Relaxed structures: In2NAs

In In2NAs, one In atom in 14 (3-fold site) was replaced by Cd, Sn or Hg. All runs used one cell of 28 atoms, in which the atoms and the lattice relaxed.

Cd substituting for In (3-fold site) in In2NAs (R3m), 1 in 14, relaxed in PBEsol:
{"group": "R3", "cell": {"a": 10.152, "c": 19.893}, "sites": [["As", "3a", 0, 0, 0.8817], ["As", "9b", 0.0514, 0.2394, 0.5465], ["As", "9b", 0.1437, 0.7143, 0.879], ["Cd", "3a", 0, 0, 0.0154], ["In", "3a", 0, 0, 0.4828], ["In", "9b", 0.0448, 0.2379, 0.6796], ["In", "9b", 0.0488, 0.2414, 0.1492], ["In", "9b", 0.1444, 0.7159, 0.0127], ["In", "9b", 0.1446, 0.7117, 0.4823], ["N", "3a", 0, 0, 0.3745], ["N", "9b", 0.0499, 0.2493, 0.042], ["N", "9b", 0.1405, 0.7117, 0.374]]}

Sn substituting for In (3-fold site) in In2NAs (R3m), 1 in 14, relaxed in PBEsol:
{"group": "R3", "cell": {"a": 10.256, "c": 19.718}, "sites": [["As", "3a", 0, 0, 0.8804], ["As", "9b", 0.0488, 0.2385, 0.5453], ["As", "9b", 0.1435, 0.715, 0.8784], ["In", "3a", 0, 0, 0.4835], ["In", "9b", 0.0437, 0.2353, 0.6795], ["In", "9b", 0.0489, 0.2396, 0.1503], ["In", "9b", 0.1431, 0.7133, 0.4837], ["In", "9b", 0.1437, 0.7124, 0.0126], ["N", "3a", 0, 0, 0.3741], ["N", "9b", 0.0497, 0.2468, 0.0407], ["N", "9b", 0.1416, 0.7113, 0.3742], ["Sn", "3a", 0, 0, 0.018]]}

Hg substituting for In (3-fold site) in In2NAs (R3m), 1 in 14, relaxed in PBEsol:
{"group": "R3", "cell": {"a": 10.171, "c": 19.889}, "sites": [["As", "3a", 0, 0, 0.119], ["As", "9b", 0.048, 0.8104, 0.7878], ["As", "9b", 0.1449, 0.4277, 0.12], ["Hg", "3a", 0, 0, 0.986], ["In", "3a", 0, 0, 0.5171], ["In", "9b", 0.0459, 0.811, 0.1843], ["In", "9b", 0.0479, 0.811, 0.654], ["In", "9b", 0.1409, 0.4299, 0.987], ["In", "9b", 0.1414, 0.4258, 0.5175], ["N", "3a", 0, 0, 0.6254], ["N", "9b", 0.0445, 0.8068, 0.2926], ["N", "9b", 0.1294, 0.4114, 0.6242]]}
